Relaxed structures: YAlO3

The crystal structure of YAlO3 was changed from Pm-3m to R-3c, P63/mmc or Pnma. The composition was held, and the atoms and the lattice relaxed within each structure's symmetry.

YAlO3 (Pnma), relaxed in PBEsol (VASP):
{"group": "Pnma", "cell": {"a": 5.329, "b": 7.364, "c": 5.163}, "sites": [["Al", "4b", 0, 0, 0.5], ["O", "4c", 0.0232, 0.75, 0.5871], ["O", "8d", 0.2053, 0.5459, 0.2047], ["Y", "4c", 0.0554, 0.25, 0.9868]]}
